Crystal record: HfZrSn (P-62m)

The starting structure is a calculated one from the Alexandria database (agm002361033).

Method
We optimised the atoms and lattice with plane-wave r2SCAN in our DFT code, keeping the symmetry. We then ran the hybrid HSE06 (our DFT code) on the result. For comparison we relaxed it with PBEsol (our DFT code) and the machine-learned potential PET-OMat-S.

Computing times, on virtual CPUs of a shared AMD EPYC server
Method | k-points | One run
r2SCAN (our DFT code) | 5×5×8 | 90 s on 1 CPU
r2SCAN (VASP) | 5×5×8 | not given
PBEsol (our DFT code) | 5×5×8 | 57 s on 1 CPU
r2SCAN+SOC (our DFT code) | 5×5×8 | 2.6 min on 2 CPUs
TM (VASP) | 5×5×8 | not given
HSE06 (our DFT code) | 5×5×8 | 1.9 min on 8 CPUs
HISS (our DFT code) | 5×5×8 | 1.7 min on 8 CPUs
PET-OMat-S | n/a | under 1 s on 1 CPU
One run is the wall time to compute the 9-atom cell from scratch, at fixed geometry with those k-points, plus any analysis of its bands, orbitals and charges, which differs between methods.

HSE06 tends to make a metal's bands too wide and its moments too large, so a GGA is often nearer to measurement. The density of states is a broadened average over interpolated bands, and can be 20% or more from the value at the Fermi level itself.

Properties
Property | r2SCAN | HSE06 | PBEsol | PET-OMat-S
Formation energy (eV/atom) | −0.486 | n/a | −0.484 | −0.404
Volume per atom (Å³) | 22.57 | n/a | 21.97 | 22.79
Bulk modulus (GPa) | n/a | n/a | 121 | 111
Density of states at E_F (states/eV per atom) | 0.47 | 0.39 | 0.50 | n/a
Shear modulus (GPa) | n/a | n/a | 56 | 50
Debye temperature from elasticity (K) | n/a | n/a | 285 | 271
Highest phonon at Γ (cm⁻¹) | n/a | n/a | 222 | 218

It has no band gap in r2SCAN, and the states at the Fermi level are mainly Zr d and Hf d. It has none in HSE06 or HISS either.

Stability
At 0 K, PBEsol finds no imaginary vibration at the zone centre.

Structure
The crystal is hexagonal (P-62m). Its primitive cell in extended XYZ format, in Å:
9
Lattice="7.7366 0 0 -3.8683 6.7001 0 0 0 3.919" pbc="T T T"
Zr -1.553 2.691 1.959
Zr 3.107 0 1.959
Zr 2.315 4.009 1.959
Sn 0 0 1.959
Sn 3.868 2.233 0
Sn 0 4.467 0
Hf -2.863 4.959 0
Hf 5.726 0 0
Hf 1.005 1.741 0